Relaxed structures: LaAs

One point defect at a time was put into LaAs: As vacancy; La vacancy. The perfect cell has 54 atoms. Its lattice was held, and the atoms relaxed.

A neutral As vacancy in LaAs (Fm-3m), 54-atom cell, relaxed in PBEsol (VASP):
{"group": "Fm-3m", "cell": {"a": 18.331}, "sites": [["As", "24e", 0, 0, 0.1669], ["As", "32f", 0.1665, 0.1665, 0.1665], ["As", "48i", 0, 0.1655, 0.3345], ["La", "4a", 0, 0, 0], ["La", "24e", 0, 0, 0.3274], ["La", "32f", 0.1668, 0.1668, 0.3332], ["La", "48h", 0, 0.1669, 0.1669]]}

A neutral La vacancy in LaAs (Fm-3m), 54-atom cell, relaxed in PBEsol (VASP):
{"group": "Fm-3m", "cell": {"a": 18.331}, "sites": [["As", "4b", 0, 0, 0.5], ["As", "24e", 0, 0, 0.1718], ["As", "32f", 0.1666, 0.1666, 0.1666], ["As", "48i", 0, 0.1669, 0.3331], ["La", "24e", 0, 0, 0.3328], ["La", "32f", 0.1667, 0.1667, 0.3333], ["La", "48h", 0, 0.1653, 0.1653]]}
